Relaxed structures: Mg2Sc3MnS8

Hydrostatic pressure was applied to Mg2Sc3MnS8. The atoms and the lattice relaxed at each pressure.

Mg2Sc3MnS8 (R-3m), spin-polarized, relaxed in PBEsol (VASP):
{"group": "R-3m", "cell": {"a": 7.429, "c": 18.031}, "sites": [["Mg", "6c", 0, 0, 0.3758], ["Mn", "3a", 0, 0, 0], ["S", "6c", 0, 0, 0.2423], ["S", "18h", 0.0296, 0.5148, 0.7486], ["Sc", "9d", 0, 0.5, 0.5]]}

Mg2Sc3MnS8 (R-3m), at 1 GPa, spin-polarized, relaxed in PBEsol (VASP):
{"group": "R-3m", "cell": {"a": 7.398, "c": 17.947}, "sites": [["Mg", "6c", 0, 0, 0.3761], ["Mn", "3a", 0, 0, 0], ["S", "6c", 0, 0, 0.2426], ["S", "18h", 0.0292, 0.5146, 0.7485], ["Sc", "9d", 0, 0.5, 0.5]]}

Mg2Sc3MnS8 (R-3m), at 2 GPa, spin-polarized, relaxed in PBEsol (VASP):
{"group": "R-3m", "cell": {"a": 7.37, "c": 17.862}, "sites": [["Mg", "6c", 0, 0, 0.3764], ["Mn", "3a", 0, 0, 0], ["S", "6c", 0, 0, 0.2428], ["S", "18h", 0.0289, 0.5145, 0.7483], ["Sc", "9d", 0, 0.5, 0.5]]}

Mg2Sc3MnS8 (R-3m), at 3 GPa, spin-polarized, relaxed in PBEsol (VASP):
{"group": "R-3m", "cell": {"a": 7.343, "c": 17.781}, "sites": [["Mg", "6c", 0, 0, 0.3767], ["Mn", "3a", 0, 0, 0], ["S", "6c", 0, 0, 0.2431], ["S", "18h", 0.0287, 0.5143, 0.7482], ["Sc", "9d", 0, 0.5, 0.5]]}
